Relaxed structures: Mg4GaSn

The outermost plane of Mg on both faces of a (101) film of Mg4GaSn was replaced by Li, Al or Cd. The film has 18 atoms in its cell. They relaxed, at the in-plane lattice that an earlier step gave it.

A (101) film of Mg4GaSn, about 11 Å thick ({111} on the underlying cubic axes), relaxed in PBEsol:
18
Lattice="8.1156 0 0 0 4.6435 0 0 0 22.6244" pbc="T T F"
Mg 4.213 2.322 6.741
Mg 8.016 0 6.754
Sn 1.411 2.322 7.302
Ga 5.414 0 7.523
Mg 6.764 2.322 8.441
Mg 2.792 0 8.488
Mg 5.423 0 10.314
Mg 1.53 2.322 10.298
Ga 2.814 0 11.312
Sn 6.872 2.322 11.312
Mg 0.205 0 12.31
Mg 4.098 2.322 12.326
Mg 2.836 0 14.136
Mg 6.98 2.322 14.183
Ga 0.214 0 15.101
Sn 4.218 2.322 15.323
Mg 5.727 0 15.87
Mg 1.415 2.322 15.883

A (101) film of Mg4GaSn, about 11 Å thick ({111} on the underlying cubic axes), with Li for the outermost Mg, relaxed in PBEsol:
18
Lattice="8.1156 0 0 0 4.6435 0 0 0 22.1422" pbc="T T F"
Li 0.094 0 6.47
Li 4.288 2.322 6.618
Sn 1.545 2.322 7.126
Ga 5.568 0 7.444
Mg 6.954 2.322 8.118
Mg 2.853 0 8.185
Mg 1.572 2.322 10.048
Mg 5.399 0 10.189
Ga 2.814 0 11.071
Sn 6.872 2.322 11.071
Mg 0.229 0 11.953
Mg 4.056 2.322 12.094
Mg 2.775 0 13.957
Mg 6.789 2.322 14.024
Ga 0.06 0 14.698
Sn 4.083 2.322 15.016
Li 1.341 2.322 15.525
Li 5.534 0 15.672

A (101) film of Mg4GaSn, about 11 Å thick ({111} on the underlying cubic axes), with Al for the outermost Mg, relaxed in PBEsol:
18
Lattice="8.1156 0 0 0 4.6435 0 0 0 22.1422" pbc="T T F"
Al 8.024 0 6.688
Al 4.256 2.322 6.833
Sn 1.439 2.322 6.957
Ga 5.459 0 7.157
Mg 6.816 2.322 8.258
Mg 2.826 0 8.359
Mg 5.407 0 10.116
Mg 1.537 2.322 10.149
Ga 2.814 0 11.071
Sn 6.872 2.322 11.071
Mg 0.221 0 12.026
Mg 4.091 2.322 11.994
Mg 2.802 0 13.783
Mg 6.927 2.322 13.884
Ga 0.17 0 14.985
Sn 4.19 2.322 15.186
Al 1.372 2.322 15.309
Al 5.719 0 15.454

A (101) film of Mg4GaSn, about 11 Å thick ({111} on the underlying cubic axes), with Cd for the outermost Mg, relaxed in PBEsol:
18
Lattice="8.1156 0 0 0 4.6435 0 0 0 22.1422" pbc="T T F"
Cd 4.25 2.322 6.73
Cd 8.043 0 6.761
Sn 1.453 2.322 6.99
Ga 5.433 0 7.3
Mg 6.806 2.322 8.201
Mg 2.809 0 8.292
Mg 5.415 0 10.115
Mg 1.547 2.322 10.053
Ga 2.814 0 11.071
Sn 6.872 2.322 11.071
Mg 0.213 0 12.027
Mg 4.081 2.322 12.09
Mg 2.819 0 13.85
Mg 6.938 2.322 13.942
Ga 0.195 0 14.842
Sn 4.175 2.322 15.152
Cd 5.701 0 15.382
Cd 1.378 2.322 15.412
